Computed properties of AlSb2PTe5 (P-3m1)

AlSb2PTe5 was built from AlSb2BiTe5 (P3m1; itself made from Ge2As2Te5 by substitution) by replacing Bi by P, then rearranging the Al and P atoms into a pattern of space group P-3m1.

Method
The geometry is from rev-vdW-DF2 (Quantum ESPRESSO, 40 Ry cutoff) under symmetry constraints.

Computing times, on virtual CPUs of a shared server
Method | k-points | One run
rev-vdW-DF2 (Quantum ESPRESSO) | 9×9×1 | 2.4 min on 8 CPUs
r2SCAN+rVV10 (VASP) | 9×9×1 | not given
One run is the wall time to compute the 18-atom cell from scratch, at fixed geometry with those k-points, plus any analysis of its bands, orbitals and charges, which differs between methods.

The density of states is a broadened average over interpolated bands, and can be 20% or more from the value at the Fermi level itself. The formation energy's elemental references include orthorhombic P.

Structure
The crystal is trigonal, P-3m1 (No. 164), with a = 4.222 Å, c = 33.537 Å. Its sites are Al 2d (2/3, 1/3, 0.2961); P 2d (1/3, 2/3, 0.2005); Sb 2c (0, 0, 0.0927), 2c (0, 0, 0.4062); Te 2d (2/3, 1/3, 0.1527), 2d (1/3, 2/3, 0.3431), 2d (1/3, 2/3, 0.0394), 2d (2/3, 1/3, 0.4585), 2c (0, 0, 0.2464).

Properties
Property | rev-vdW-DF2
Formation energy (eV/atom) | −0.040
Volume per atom (Å³) | 28.77
Density of states within 0.4 eV of E_F (states/eV per atom) | 0.39

It has no band gap in rev-vdW-DF2.